Relaxed structures: SrPt3Si2

One point defect at a time was put into SrPt3Si2: Sr vacancy; Si-on-Pt antisite (12-fold site); O interstitial. The perfect cell has 36 atoms. Its lattice was held, and the atoms relaxed.

SrPt3Si2 (P63/mmc), relaxed in PBEsol:
{"group": "P6_3/mmc", "cell": {"a": 4.183, "c": 14.431}, "sites": [["Pt", "2a", 0, 0, 0], ["Pt", "4f", "1/3", "2/3", 0.5935], ["Si", "4f", "1/3", "2/3", 0.0866], ["Sr", "2b", 0, 0, 0.25]]}

A neutral Sr vacancy in SrPt3Si2 (P63/mmc), 36-atom cell, relaxed in r2SCAN:
{"group": "P-62m", "cell": {"a": 7.256, "c": 14.662}, "sites": [["Pt", "2e", 0, 0, 0.2585], ["Pt", "4h", "1/3", "2/3", 0.2529], ["Pt", "6i", 0, 0.3315, 0.1594], ["Pt", "6i", 0, 0.6623, 0.3433], ["Si", "6i", 0, 0.3279, 0.3359], ["Si", "6i", 0, 0.6653, 0.1629], ["Sr", "1a", 0, 0, 0], ["Sr", "2c", "1/3", "2/3", 0], ["Sr", "2d", "1/3", "2/3", 0.5]]}

A neutral Sr vacancy in SrPt3Si2 (P63/mmc), 36-atom cell, relaxed in PBEsol:
{"group": "P-62m", "cell": {"a": 7.245, "c": 14.431}, "sites": [["Pt", "2e", 0, 0, 0.2574], ["Pt", "4h", "1/3", "2/3", 0.2527], ["Pt", "6i", 0, 0.3317, 0.1584], ["Pt", "6i", 0, 0.6627, 0.3444], ["Si", "6i", 0, 0.328, 0.3368], ["Si", "6i", 0, 0.6654, 0.1635], ["Sr", "1a", 0, 0, 0], ["Sr", "2c", "1/3", "2/3", 0], ["Sr", "2d", "1/3", "2/3", 0.5]]}

A neutral Si-on-Pt antisite (12-fold site) in SrPt3Si2 (P63/mmc), 36-atom cell, relaxed in r2SCAN:
{"group": "P-31m", "cell": {"a": 7.256, "c": 14.662}, "sites": [["Pt", "1b", 0, 0, 0.5], ["Pt", "2c", "1/3", "2/3", 0], ["Pt", "2d", "1/3", "2/3", 0.5], ["Pt", "6k", 0, 0.3186, 0.0889], ["Pt", "6k", 0, 0.3335, 0.4071], ["Si", "1a", 0, 0, 0], ["Si", "6k", 0, 0.3332, 0.5864], ["Si", "6k", 0, 0.3449, 0.9092], ["Sr", "2e", 0, 0, 0.2521], ["Sr", "4h", "1/3", "2/3", 0.2525]]}

A neutral Si-on-Pt antisite (12-fold site) in SrPt3Si2 (P63/mmc), 36-atom cell, relaxed in PBEsol:
{"group": "P-31m", "cell": {"a": 7.245, "c": 14.431}, "sites": [["Pt", "1b", 0, 0, 0.5], ["Pt", "2c", "1/3", "2/3", 0], ["Pt", "2d", "1/3", "2/3", 0.5], ["Pt", "6k", 0, 0.3185, 0.0897], ["Pt", "6k", 0, 0.3336, 0.4065], ["Si", "1a", 0, 0, 0], ["Si", "6k", 0, 0.3332, 0.5869], ["Si", "6k", 0, 0.3455, 0.9085], ["Sr", "2e", 0, 0, 0.2521], ["Sr", "4h", "1/3", "2/3", 0.2523]]}

A neutral O interstitial in SrPt3Si2 (P63/mmc), 36-atom cell, relaxed in r2SCAN:
{"group": "P-62m", "cell": {"a": 7.256, "c": 14.662}, "sites": [["O", "1b", 0, 0, 0.5], ["Pt", "2e", 0, 0, 0.1533], ["Pt", "4h", "1/3", "2/3", 0.1525], ["Pt", "6i", 0, 0.3224, 0.3389], ["Pt", "6i", 0, 0.6586, 0.2448], ["Si", "2e", 0, 0, 0.3792], ["Si", "4h", "1/3", "2/3", 0.3335], ["Si", "6i", 0, 0.3315, 0.1653], ["Sr", "3f", 0, 0.6691, 0], ["Sr", "3g", 0, 0.6441, 0.5]]}

A neutral O interstitial in SrPt3Si2 (P63/mmc), 36-atom cell, relaxed in PBEsol:
{"group": "P-62m", "cell": {"a": 7.245, "c": 14.431}, "sites": [["O", "1b", 0, 0, 0.5], ["Pt", "2e", 0, 0, 0.1539], ["Pt", "4h", "1/3", "2/3", 0.152], ["Pt", "6i", 0, 0.3242, 0.3393], ["Pt", "6i", 0, 0.6604, 0.245], ["Si", "2e", 0, 0, 0.3759], ["Si", "4h", "1/3", "2/3", 0.3339], ["Si", "6i", 0, 0.3322, 0.1644], ["Sr", "3f", 0, 0.6701, 0], ["Sr", "3g", 0, 0.6472, 0.5]]}
